Relaxed structures: V6FeIr

In V6FeIr, one Fe atom in 4 was replaced by Al, Mn or Co. All runs used one cell of 32 atoms, in which the atoms and the lattice relaxed.

Al substituting for Fe in V6FeIr (Pm-3), 1 in 4, relaxed in r2SCAN:
{"group": "Im-3", "cell": {"a": 9.422}, "sites": [["Al", "2a", 0, 0, 0], ["Fe", "6b", 0, 0, 0.5], ["Ir", "8c", 0.25, 0.25, 0.25], ["V", "24g", 0, 0.2504, 0.3782], ["V", "24g", 0, 0.2558, 0.125]]}

Al substituting for Fe in V6FeIr (Pm-3), 1 in 4, relaxed in PBEsol:
{"group": "Im-3", "cell": {"a": 9.369}, "sites": [["Al", "2a", 0, 0, 0], ["Fe", "6b", 0, 0, 0.5], ["Ir", "8c", 0.25, 0.25, 0.25], ["V", "24g", 0, 0.2506, 0.3782], ["V", "24g", 0, 0.2557, 0.1249]]}

Al substituting for Fe in V6FeIr (Pm-3), 1 in 4, relaxed in r2SCAN+rVV10:
{"group": "Im-3", "cell": {"a": 9.4}, "sites": [["Al", "2a", 0, 0, 0], ["Fe", "6b", 0, 0, 0.5], ["Ir", "8c", 0.25, 0.25, 0.25], ["V", "24g", 0, 0.2504, 0.3782], ["V", "24g", 0, 0.2557, 0.125]]}

Mn substituting for Fe in V6FeIr (Pm-3), 1 in 4, relaxed in r2SCAN:
{"group": "Im-3", "cell": {"a": 9.387}, "sites": [["Fe", "6b", 0, 0, 0.5], ["Ir", "8c", 0.25, 0.25, 0.25], ["Mn", "2a", 0, 0, 0], ["V", "24g", 0, 0.2498, 0.1228], ["V", "24g", 0, 0.2501, 0.3778]]}

Mn substituting for Fe in V6FeIr (Pm-3), 1 in 4, relaxed in PBEsol:
{"group": "Im-3", "cell": {"a": 9.335}, "sites": [["Fe", "6b", 0, 0, 0.5], ["Ir", "8c", 0.25, 0.25, 0.25], ["Mn", "2a", 0, 0, 0], ["V", "24g", 0, 0.2498, 0.1226], ["V", "24g", 0, 0.2501, 0.3779]]}

Mn substituting for Fe in V6FeIr (Pm-3), 1 in 4, relaxed in r2SCAN+rVV10:
{"group": "Im-3", "cell": {"a": 9.364}, "sites": [["Fe", "6b", 0, 0, 0.5], ["Ir", "8c", 0.25, 0.25, 0.25], ["Mn", "2a", 0, 0, 0], ["V", "24g", 0, 0.2498, 0.1228], ["V", "24g", 0, 0.2501, 0.3778]]}

Co substituting for Fe in V6FeIr (Pm-3), 1 in 4, relaxed in r2SCAN:
{"group": "Im-3", "cell": {"a": 9.383}, "sites": [["Co", "2a", 0, 0, 0], ["Fe", "6b", 0, 0, 0.5], ["Ir", "8c", 0.25, 0.25, 0.25], ["V", "24g", 0, 0.25, 0.3772], ["V", "24g", 0, 0.2511, 0.1225]]}

Co substituting for Fe in V6FeIr (Pm-3), 1 in 4, relaxed in PBEsol:
{"group": "Im-3", "cell": {"a": 9.332}, "sites": [["Co", "2a", 0, 0, 0], ["Fe", "6b", 0, 0, 0.5], ["Ir", "8c", 0.25, 0.25, 0.25], ["V", "24g", 0, 0.25, 0.3773], ["V", "24g", 0, 0.251, 0.1224]]}

Co substituting for Fe in V6FeIr (Pm-3), 1 in 4, relaxed in r2SCAN+rVV10:
{"group": "Im-3", "cell": {"a": 9.36}, "sites": [["Co", "2a", 0, 0, 0], ["Fe", "6b", 0, 0, 0.5], ["Ir", "8c", 0.25, 0.25, 0.25], ["V", "24g", 0, 0.25, 0.3772], ["V", "24g", 0, 0.2511, 0.1225]]}
